Relaxed structures: Ga2AsSb

Films of Ga2AsSb with (100) faces were cut to different thicknesses. Each has the bulk's composition, and bare surfaces. Indices refer to the conventional cell of the ordered crystal (Pmn21). On the cubic axes of the simpler crystal in which As and Sb aren't told apart, (100) is of the type {110}. The in-plane lattice was held at the bulk's, and all atoms relaxed.

Ga2AsSb (Pmn21), relaxed in HSE06:
{"group": "Pmn2_1", "cell": {"a": 4.182, "b": 16.72, "c": 5.906}, "sites": [["As", "2a", 0, 0.6929, 0.7479], ["As", "2a", 0, 0.9394, 0.7517], ["Ga", "2a", 0, 0.0545, 0.0154], ["Ga", "2a", 0, 0.3102, 0.0163], ["Ga", "2a", 0, 0.5719, 0.9853], ["Ga", "2a", 0, 0.8155, 0.9824], ["Sb", "2a", 0, 0.1828, 0.7511], ["Sb", "2a", 0, 0.4369, 0.7499]]}

Ga2AsSb (Pmn21), relaxed in PBEsol:
{"group": "Pmn2_1", "cell": {"a": 4.164, "b": 16.659, "c": 5.88}, "sites": [["As", "2a", 0, 0.6932, 0.7476], ["As", "2a", 0, 0.9395, 0.7517], ["Ga", "2a", 0, 0.0542, 0.0162], ["Ga", "2a", 0, 0.3101, 0.0162], ["Ga", "2a", 0, 0.5724, 0.9844], ["Ga", "2a", 0, 0.8158, 0.9821], ["Sb", "2a", 0, 0.1826, 0.7513], ["Sb", "2a", 0, 0.4371, 0.7504]]}

The (100) surface of Ga2AsSb (Pmn21), 4.2 Å film, relaxed in HSE06:
16
Lattice="16.7204 0 0 0 5.9056 0 0 0 15.0822" pbc="T T F"
Sb 3.059 4.665 6.03
Sb 7.38 4.644 6.082
As 11.577 4.638 6.428
As 15.626 4.657 6.398
Ga 5.213 5.753 7.108
Ga 0.942 5.724 7.205
Ga 9.522 5.64 7.289
Ga 13.604 5.617 7.388
Ga 3.116 2.664 7.694
Ga 7.198 2.687 7.793
Ga 15.778 2.772 7.877
Ga 11.508 2.8 7.974
As 1.094 1.705 8.684
As 5.143 1.686 8.654
Sb 9.341 1.691 9
Sb 13.661 1.712 9.052

The (100) surface of Ga2AsSb (Pmn21), 4.2 Å film, relaxed in PBEsol:
16
Lattice="16.6592 0 0 0 5.8798 0 0 0 15.0822" pbc="T T F"
Sb 3.054 4.65 6.055
Sb 7.346 4.633 6.094
As 11.534 4.627 6.395
As 15.575 4.641 6.381
Ga 5.196 5.726 7.149
Ga 0.937 5.694 7.228
Ga 9.493 5.606 7.296
Ga 13.554 5.582 7.379
Ga 3.105 2.642 7.704
Ga 7.166 2.666 7.786
Ga 11.463 2.786 7.933
Ga 15.722 2.754 7.854
As 1.084 1.701 8.701
As 5.125 1.687 8.687
Sb 9.313 1.693 8.988
Sb 13.605 1.71 9.028

The (100) surface of Ga2AsSb (Pmn21), 4.2 Å film, relaxed in r2SCAN:
16
Lattice="16.6911 0 0 0 5.8933 0 0 0 15.0822" pbc="T T F"
Sb 3.053 4.657 6.031
Sb 7.369 4.635 6.085
As 11.559 4.63 6.441
As 15.597 4.65 6.41
Ga 5.204 5.741 7.106
Ga 0.94 5.71 7.207
Ga 9.507 5.627 7.292
Ga 13.58 5.603 7.395
Ga 3.111 2.656 7.687
Ga 7.184 2.68 7.79
Ga 15.751 2.764 7.875
Ga 11.487 2.794 7.976
As 5.132 1.684 8.641
As 1.094 1.703 8.672
Sb 9.322 1.689 8.997
Sb 13.638 1.71 9.051

The (100) surface of Ga2AsSb (Pmn21), 6.2 Å film, relaxed in HSE06:
24
Lattice="16.7204 0 0 0 5.9056 0 0 0 17.1644" pbc="T T F"
Sb 3.064 4.405 6.199
Sb 7.324 4.378 6.158
As 11.582 4.393 6.302
As 15.682 4.429 6.349
Ga 9.554 5.624 6.843
Ga 13.613 5.601 6.884
Ga 0.918 5.748 6.944
Ga 5.212 5.768 6.907
As 1.012 1.694 8.582
As 5.174 1.675 8.582
Sb 9.427 1.703 8.582
Sb 13.624 1.716 8.582
Ga 3.096 3.107 8.582
Ga 7.189 3.173 8.582
Ga 15.782 3.28 8.582
Ga 11.525 3.353 8.582
Ga 0.918 5.748 10.221
Ga 9.554 5.624 10.322
Ga 13.613 5.601 10.28
Ga 5.212 5.768 10.258
As 15.682 4.429 10.816
As 11.582 4.393 10.862
Sb 3.064 4.405 10.965
Sb 7.324 4.378 11.006

The (100) surface of Ga2AsSb (Pmn21), 6.2 Å film, relaxed in PBEsol:
24
Lattice="16.6592 0 0 0 5.8798 0 0 0 17.1644" pbc="T T F"
Sb 7.303 4.345 6.17
Sb 3.051 4.369 6.197
As 11.542 4.377 6.292
As 15.622 4.399 6.353
Ga 9.523 5.594 6.875
Ga 13.562 5.576 6.911
Ga 5.192 5.724 6.927
Ga 0.917 5.71 6.964
As 1.006 1.69 8.582
As 5.151 1.665 8.582
Sb 9.395 1.718 8.582
Sb 13.57 1.731 8.582
Ga 3.084 3.104 8.582
Ga 7.148 3.174 8.582
Ga 15.732 3.291 8.582
Ga 11.481 3.392 8.582
Ga 0.917 5.71 10.2
Ga 5.192 5.724 10.237
Ga 9.523 5.594 10.289
Ga 13.562 5.576 10.253
As 15.622 4.399 10.811
As 11.542 4.377 10.873
Sb 7.303 4.345 10.994
Sb 3.051 4.369 10.967

The (100) surface of Ga2AsSb (Pmn21), 6.2 Å film, relaxed in r2SCAN:
24
Lattice="16.6911 0 0 0 5.8933 0 0 0 17.1644" pbc="T T F"
Sb 3.058 4.395 6.2
Sb 7.311 4.369 6.159
As 11.563 4.386 6.307
As 15.654 4.422 6.355
Ga 9.539 5.611 6.843
Ga 13.59 5.588 6.886
Ga 0.916 5.734 6.947
Ga 5.203 5.757 6.908
As 1.01 1.689 8.582
As 5.164 1.669 8.582
Sb 9.41 1.698 8.582
Sb 13.6 1.713 8.582
Ga 3.09 3.098 8.582
Ga 7.173 3.167 8.582
Ga 15.757 3.275 8.582
Ga 11.504 3.351 8.582
Ga 0.916 5.734 10.217
Ga 9.539 5.611 10.321
Ga 13.59 5.588 10.279
Ga 5.203 5.757 10.256
As 15.654 4.422 10.81
As 11.563 4.386 10.858
Sb 3.058 4.395 10.964
Sb 7.311 4.369 11.005

The (100) surface of Ga2AsSb (Pmn21), 8.3 Å film, relaxed in HSE06:
32
Lattice="16.7204 0 0 0 5.9056 0 0 0 19.2466" pbc="T T F"
Sb 3.046 4.44 6.122
Sb 7.333 4.395 6.07
As 11.594 4.358 6.323
As 15.673 4.418 6.374
Ga 9.561 5.551 6.926
Ga 13.606 5.547 7.008
Ga 5.216 5.693 6.974
Ga 0.909 5.693 7.053
Ga 3.099 2.998 8.377
Ga 7.199 3.049 8.379
Ga 11.518 3.23 8.528
Ga 15.775 3.18 8.518
As 1.016 1.643 8.638
As 5.172 1.622 8.595
Sb 9.421 1.61 8.648
Sb 13.626 1.628 8.693
Sb 3.095 4.581 10.554
Sb 7.299 4.563 10.598
As 15.704 4.596 10.609
Ga 0.946 0.227 10.729
Ga 5.202 0.277 10.718
As 11.548 4.574 10.652
Ga 13.621 0.046 10.87
Ga 9.521 0.096 10.867
Ga 3.115 2.594 12.238
Ga 15.811 2.741 12.194
Ga 7.159 2.598 12.321
Ga 11.505 2.74 12.273
As 5.126 1.405 12.924
As 1.048 1.465 12.872
Sb 13.675 1.488 13.125
Sb 9.387 1.443 13.176

The (100) surface of Ga2AsSb (Pmn21), 8.3 Å film, relaxed in PBEsol:
32
Lattice="16.6592 0 0 0 5.8798 0 0 0 19.2466" pbc="T T F"
Sb 3.036 4.414 6.144
Sb 7.307 4.372 6.083
As 11.554 4.334 6.317
As 15.617 4.392 6.377
Ga 9.529 5.516 6.948
Ga 13.557 5.516 7.025
Ga 5.2 5.654 7.011
Ga 0.906 5.658 7.083
Ga 3.088 2.988 8.395
Ga 7.166 3.045 8.389
Ga 11.472 3.23 8.524
Ga 15.72 3.177 8.523
As 1.011 1.643 8.647
As 5.152 1.619 8.61
Sb 9.384 1.61 8.65
Sb 13.574 1.63 8.69
Sb 7.275 4.55 10.597
Sb 3.085 4.57 10.556
As 11.507 4.559 10.636
As 15.648 4.583 10.6
Ga 0.939 0.237 10.723
Ga 5.187 0.29 10.722
Ga 13.571 0.048 10.852
Ga 9.494 0.105 10.857
Ga 3.103 2.576 12.222
Ga 11.459 2.714 12.236
Ga 15.754 2.718 12.163
Ga 7.13 2.577 12.299
As 5.105 1.394 12.929
As 1.042 1.452 12.87
Sb 13.623 1.475 13.103
Sb 9.353 1.432 13.163

The (100) surface of Ga2AsSb (Pmn21), 8.3 Å film, relaxed in r2SCAN:
32
Lattice="16.6911 0 0 0 5.8933 0 0 0 19.2466" pbc="T T F"
Sb 3.04 4.43 6.13
Sb 7.321 4.384 6.076
As 11.576 4.347 6.331
As 15.646 4.408 6.386
Ga 9.548 5.537 6.922
Ga 13.582 5.533 7.006
Ga 5.208 5.684 6.974
Ga 0.906 5.683 7.054
Ga 3.093 2.991 8.387
Ga 7.182 3.045 8.388
Ga 11.498 3.226 8.534
Ga 15.749 3.174 8.526
As 1.014 1.64 8.634
As 5.162 1.618 8.593
Sb 9.404 1.606 8.64
Sb 13.602 1.625 8.685
Sb 3.089 4.572 10.562
Sb 7.287 4.553 10.606
As 15.677 4.587 10.612
Ga 0.942 0.227 10.721
Ga 5.193 0.28 10.713
As 11.529 4.565 10.654
Ga 13.598 0.045 10.86
Ga 9.509 0.098 10.859
Ga 3.109 2.586 12.241
Ga 15.785 2.736 12.193
Ga 7.143 2.591 12.324
Ga 11.483 2.737 12.273
As 5.115 1.401 12.916
As 1.045 1.462 12.86
Sb 13.651 1.484 13.116
Sb 9.37 1.438 13.17

The (100) surface of Ga2AsSb (Pmn21), 10.4 Å film, relaxed in HSE06:
40
Lattice="16.7204 0 0 0 5.9056 0 0 0 21.3288" pbc="T T F"
Sb 7.306 4.346 6.096
Sb 3.047 4.39 6.167
As 11.595 4.312 6.33
As 15.7 4.376 6.404
Ga 9.553 5.513 6.87
Ga 13.617 5.508 6.958
Ga 5.206 5.671 6.976
Ga 0.922 5.672 7.058
Ga 7.172 3.036 8.433
Sb 9.408 1.607 8.537
Ga 3.103 2.999 8.458
As 1.029 1.629 8.634
As 5.159 1.598 8.593
Sb 13.64 1.63 8.58
Ga 11.516 3.201 8.552
Ga 15.798 3.167 8.573
Ga 9.522 0.036 10.664
Ga 0.947 0.187 10.664
Ga 5.202 0.223 10.664
Sb 3.089 4.509 10.664
Sb 7.295 4.498 10.664
As 11.554 4.531 10.664
As 15.712 4.544 10.664
Ga 13.625 5.897 10.664
As 1.029 1.629 12.695
As 5.159 1.598 12.735
Sb 13.64 1.63 12.748
Sb 9.408 1.607 12.792
Ga 11.516 3.201 12.776
Ga 15.798 3.167 12.756
Ga 3.103 2.999 12.871
Ga 7.172 3.036 12.896
Ga 0.922 5.672 14.271
Ga 13.617 5.508 14.371
Ga 5.206 5.671 14.353
Ga 9.553 5.513 14.459
As 15.7 4.376 14.925
As 11.595 4.312 14.999
Sb 7.306 4.346 15.233
Sb 3.047 4.39 15.162

The (100) surface of Ga2AsSb (Pmn21), 10.4 Å film, relaxed in PBEsol:
40
Lattice="16.6592 0 0 0 5.8798 0 0 0 21.3288" pbc="T T F"
Sb 7.282 4.321 6.113
Sb 3.036 4.362 6.182
As 11.556 4.284 6.345
As 15.643 4.348 6.416
Ga 9.521 5.477 6.905
Ga 13.569 5.474 6.993
Ga 5.188 5.63 7.007
Ga 0.919 5.635 7.09
Ga 7.134 3.031 8.444
Sb 9.367 1.61 8.543
Ga 3.092 2.989 8.468
As 1.027 1.626 8.643
As 5.136 1.591 8.602
Sb 13.591 1.636 8.589
Ga 11.47 3.2 8.568
Ga 15.748 3.164 8.586
Ga 9.486 0.043 10.664
Ga 0.945 0.19 10.664
Ga 5.183 0.225 10.664
Sb 3.079 4.489 10.664
Sb 7.269 4.481 10.664
As 11.512 4.524 10.664
As 15.657 4.531 10.664
Ga 13.579 5.875 10.664
As 1.027 1.626 12.686
As 5.136 1.591 12.727
Sb 13.591 1.636 12.74
Ga 15.748 3.164 12.743
Sb 9.367 1.61 12.786
Ga 11.47 3.2 12.761
Ga 3.092 2.989 12.86
Ga 7.134 3.031 12.885
Ga 0.919 5.635 14.239
Ga 13.569 5.474 14.335
Ga 5.188 5.63 14.322
Ga 9.521 5.477 14.423
As 15.643 4.348 14.913
As 11.556 4.284 14.984
Sb 3.036 4.362 15.147
Sb 7.282 4.321 15.216

The (100) surface of Ga2AsSb (Pmn21), 10.4 Å film, relaxed in r2SCAN:
40
Lattice="16.6911 0 0 0 5.8933 0 0 0 21.3288" pbc="T T F"
Sb 7.294 4.336 6.1
Sb 3.041 4.381 6.172
As 11.577 4.303 6.341
As 15.672 4.368 6.416
Ga 9.54 5.498 6.873
Ga 13.593 5.493 6.963
Ga 5.197 5.659 6.978
Ga 0.919 5.66 7.063
Ga 7.155 3.03 8.437
Sb 9.39 1.603 8.535
Ga 3.097 2.991 8.463
As 1.027 1.625 8.636
As 5.148 1.593 8.594
Sb 13.617 1.627 8.581
Ga 11.496 3.196 8.56
Ga 15.773 3.161 8.58
Ga 9.507 0.037 10.664
Ga 0.945 0.189 10.664
Ga 5.192 0.226 10.664
Sb 3.084 4.501 10.664
Sb 7.282 4.49 10.664
As 11.534 4.526 10.664
As 15.685 4.537 10.664
Ga 13.603 5.884 10.664
As 1.027 1.625 12.693
As 5.148 1.593 12.735
Sb 13.617 1.627 12.748
Ga 15.773 3.161 12.749
Sb 9.39 1.603 12.793
Ga 11.496 3.196 12.769
Ga 3.097 2.991 12.866
Ga 7.155 3.03 12.892
Ga 0.919 5.66 14.265
Ga 13.593 5.493 14.365
Ga 5.197 5.659 14.351
Ga 9.54 5.498 14.456
As 15.672 4.368 14.913
As 11.577 4.303 14.987
Sb 7.294 4.336 15.229
Sb 3.041 4.381 15.157
